Relaxed structures: Hf3ZrN4

The amount of C in Hf3ZrN4 was varied, by putting it in place of one N atom (site 1 of 3) in cells of 32, 16 and 8 atoms. In each cell the atoms and the lattice relaxed.

Hf3ZrN4 (Pmmm), relaxed in PBEsol (VASP):
{"group": "Pmmm", "cell": {"a": 3.183, "b": 4.509, "c": 6.378}, "sites": [["Hf", "1f", 0.5, 0.5, 0], ["Hf", "2q", 0, 0, 0.2518], ["N", "1b", 0.5, 0, 0], ["N", "1d", 0.5, 0, 0.5], ["N", "2r", 0, 0.5, 0.243], ["Zr", "1h", 0.5, 0.5, 0.5]]}

Hf3ZrN4 (Pmmm), relaxed in WC (Quantum ESPRESSO):
{"group": "Pmmm", "cell": {"a": 3.194, "b": 4.522, "c": 6.397}, "sites": [["Hf", "1f", 0.5, 0.5, 0], ["Hf", "2q", 0, 0, 0.2519], ["N", "1b", 0.5, 0, 0], ["N", "1d", 0.5, 0, 0.5], ["N", "2r", 0, 0.5, 0.2434], ["Zr", "1h", 0.5, 0.5, 0.5]]}

C substituting for N (site 1 of 3) in Hf3ZrN4 (Pmmm), 6.25% C, relaxed in r2SCAN (VASP):
{"group": "Fmm2", "cell": {"a": 9.072, "b": 12.823, "c": 12.864}, "sites": [["C", "4a", 0, 0, 0.1276], ["Hf", "8b", 0.25, 0.25, 0.1235], ["Hf", "8b", 0.25, 0.25, 0.3763], ["Hf", "8c", 0, 0.1236, 0.2489], ["Hf", "8c", 0, 0.1251, 0.7498], ["Hf", "8d", 0.2476, 0, 0.1238], ["Hf", "8d", 0.2494, 0, 0.3765], ["N", "4a", 0, 0, 0.3714], ["N", "4a", 0, 0, 0.63], ["N", "4a", 0, 0, 0.8705], ["N", "8c", 0, 0.2492, 0.6294], ["N", "8c", 0, 0.2499, 0.8706], ["N", "16e", 0.2489, 0.1256, 0.7505], ["N", "16e", 0.2497, 0.1254, 0.4996], ["Zr", "8c", 0, 0.1246, 0.0011], ["Zr", "8c", 0, 0.1246, 0.4999]]}

C substituting for N (site 1 of 3) in Hf3ZrN4 (Pmmm), 6.25% C, relaxed in PBEsol (VASP):
{"group": "Fmm2", "cell": {"a": 9.025, "b": 12.758, "c": 12.785}, "sites": [["C", "4a", 0, 0, 0.1271], ["Hf", "8b", 0.25, 0.25, 0.1239], ["Hf", "8b", 0.25, 0.25, 0.376], ["Hf", "8c", 0, 0.1239, 0.2492], ["Hf", "8c", 0, 0.1251, 0.7499], ["Hf", "8d", 0.2485, 0, 0.1241], ["Hf", "8d", 0.2497, 0, 0.3761], ["N", "4a", 0, 0, 0.3721], ["N", "4a", 0, 0, 0.6291], ["N", "4a", 0, 0, 0.8713], ["N", "8c", 0, 0.2494, 0.6286], ["N", "8c", 0, 0.25, 0.3714], ["N", "16e", 0.2492, 0.1254, 0.7504], ["N", "16e", 0.2498, 0.1252, 0.4997], ["Zr", "8c", 0, 0.1247, 0.5], ["Zr", "8c", 0, 0.1248, 0.0007]]}

C substituting for N (site 1 of 3) in Hf3ZrN4 (Pmmm), 12.5% C, relaxed in r2SCAN (VASP):
16
Lattice="-3.211 4.5465 0 -3.211 -4.5465 0 3.211 0 6.4415" pbc="T T T"
N -4.817 0 0.016
N -1.606 0 0.016
N -3.211 -2.273 1.57
Hf -3.211 0.001 1.626
Hf 0 -0.001 1.626
N -3.211 2.273 1.555
Zr -1.612 -2.273 3.237
N -4.817 0 3.208
N -1.606 0 3.208
Zr -1.599 2.273 3.237
Hf -3.211 -0.032 4.816
Hf 0 0.032 4.816
N 0 -2.273 4.887
C 0 2.273 4.868
Hf -1.595 2.273 6.423
Hf 1.595 2.273 6.423

C substituting for N (site 1 of 3) in Hf3ZrN4 (Pmmm), 12.5% C, relaxed in PBEsol (VASP):
16
Lattice="-3.1932 4.5221 0 -3.1932 -4.5221 0 3.1932 0 6.4051" pbc="T T T"
N -4.79 0 0.011
N -1.597 0 0.011
N -3.193 -2.261 1.572
Hf -3.193 0 1.612
Hf 0 0 1.612
N -3.193 2.261 1.553
Zr -1.599 -2.261 3.213
N -4.79 0 3.195
N -1.597 0 3.195
Zr -1.594 2.261 3.213
N 0 -2.261 4.849
Hf -3.193 -0.021 4.794
Hf 0 0.021 4.794
C 0 2.261 4.832
Hf -1.59 2.261 6.393
Hf 1.59 2.261 6.393

C substituting for N (site 1 of 3) in Hf3ZrN4 (Pmmm), 25% C, relaxed in r2SCAN (VASP):
8
Lattice="3.2293 0 0 0 4.554 0 0 0 6.4614" pbc="T T T"
N 1.615 0 0.036
Hf 0 0 1.632
N 0 2.277 1.572
N 1.615 0 3.201
Zr 1.615 2.277 3.258
Hf 0 0 4.831
C 0 2.277 4.884
Hf 1.615 2.277 6.431

C substituting for N (site 1 of 3) in Hf3ZrN4 (Pmmm), 25% C, relaxed in PBEsol (VASP):
8
Lattice="3.2113 0 0 0 4.5303 0 0 0 6.4216" pbc="T T T"
N 1.606 0 0.027
Hf 0 0 1.617
N 0 2.265 1.569
N 1.606 0 3.19
Zr 1.606 2.265 3.23
Hf 0 0 4.806
C 0 2.265 4.846
Hf 1.606 2.265 6.401

C substituting for N (site 1 of 3) in Hf3ZrN4 (Pmmm), 25% C, relaxed in WC (Quantum ESPRESSO):
8
Lattice="3.2205 0 0 0 4.5431 0 0 0 6.4414" pbc="T T T"
N 1.61 0 0.027
Hf 0 0 1.622
N 0 2.272 1.577
N 1.61 0 3.2
Zr 1.61 2.272 3.24
Hf 0 0 4.821
C 0 2.272 4.859
Hf 1.61 2.272 6.419
